Crystal record: Ta2NiRh (P2/m)

This crystal was modelled from NbRh (Pmma) by replacing Nb by Ta, then making a 2 + 2 superlattice of Rh and Ni (100) planes.

Method
We optimised the atoms and lattice with plane-wave r2SCAN, keeping the symmetry. For comparison we relaxed it with the hybrid HSE06 and the machine-learned potential MACE-MPA-0.

Computing times, on virtual CPUs of a shared AMD EPYC server
Method | k-points | One run
r2SCAN | 14×8×4 | 1.9 min on 1 CPU
r2SCAN+rVV10 | 14×8×4 | 94 s on 1 CPU
HSE06 | 13×8×4 | 2.3 min on 8 CPUs
MACE-MPA-0 | n/a | under 1 s on 1 CPU
One run is the wall time to compute the 8-atom cell from scratch, at fixed geometry with those k-points, plus any analysis of its bands, orbitals and charges, which differs between methods.

A machine-learned potential finds that this structure, once disturbed, distorts and gains at least 21 meV per atom. The properties listed below are for a state with no moment on Ni. HSE06 tends to make a metal's bands too wide and its moments too large, so a GGA is often nearer to measurement. The density of states is a broadened average over interpolated bands, and can be 20% or more from the value at the Fermi level itself.

Structure
The crystal is monoclinic (P2/m). Its primitive cell in extended XYZ format, in Å:
8
Lattice="2.7928 0 0 0 4.7606 0.0006 0 0.0012 8.9989" pbc="T T T"
Ta 0 1.029 3.455
Ta 0 0.938 7.837
Ta 0 3.824 1.162
Ta 0 3.733 5.544
Ni 1.396 3.264 3.377
Ni 1.396 1.498 5.623
Rh 1.396 3.263 7.829
Rh 1.396 1.499 1.171

Properties
Property | r2SCAN | HSE06 | MACE-MPA-0
Formation energy (eV/atom) | −0.289 | −0.337 | −0.301
Volume per atom (Å³) | 14.96 | 14.92 | 15.22
Density of states within 0.4 eV of E_F (states/eV per atom) | 0.88 | 0.61 | n/a

It has no band gap in r2SCAN. It has none in HSE06 either.

Stability
At 0 K, PBEsol in a DFT program finds it unstable against strain.